Relaxed structures: Mn2VSi

Superlattices of Mn2VSi and VFe2Si were built with (001) interfaces. Each has n planes of Mn and then n of Fe, and n was varied. Each stands free: its atoms and lattice relaxed, so the two kinds of layer share one in-plane lattice. The two pure crystals are given unstrained, in the same structure.

Mn2VSi (F-43m), spin-polarized, relaxed in LDA (GPAW):
{"group": "F-43m", "cell": {"a": 5.614}, "sites": [["Mn", "4a", 0, 0, 0], ["Mn", "4c", 0.25, 0.25, 0.25], ["Si", "4b", 0, 0, 0.5], ["V", "4d", 0.25, 0.25, 0.75]]}

MnVFeSi (F-43m), 1 + 1 superlattice, spin-polarized, not the ground state, relaxed in LDA (GPAW):
{"group": "F-43m", "cell": {"a": 5.622}, "sites": [["Fe", "4a", 0, 0, 0], ["Mn", "4d", 0.25, 0.25, 0.75], ["Si", "4b", 0, 0, 0.5], ["V", "4c", 0.25, 0.25, 0.25]]}

MnVFeSi (Pmm2), 4 + 4 superlattice, spin-polarized, relaxed in PBEsol (VASP) (doubtful):
{"group": "Pmm2", "cell": {"a": 4.003, "b": 4.008, "c": 11.384}, "sites": [["Fe", "1a", 0, 0, 0.9985], ["Fe", "1b", 0, 0.5, 0.6263], ["Fe", "1c", 0.5, 0, 0.8736], ["Fe", "1d", 0.5, 0.5, 0.7506], ["Mn", "1a", 0, 0, 0.498], ["Mn", "1b", 0, 0.5, 0.1241], ["Mn", "1c", 0.5, 0, 0.3754], ["Mn", "1d", 0.5, 0.5, 0.2551], ["Si", "1a", 0, 0, 0.2479], ["Si", "1a", 0, 0, 0.75], ["Si", "1d", 0.5, 0.5, 0.5035], ["Si", "1d", 0.5, 0.5, 0.9979], ["V", "1b", 0, 0.5, 0.3748], ["V", "1b", 0, 0.5, 0.8745], ["V", "1c", 0.5, 0, 0.1227], ["V", "1c", 0.5, 0, 0.6272]]}
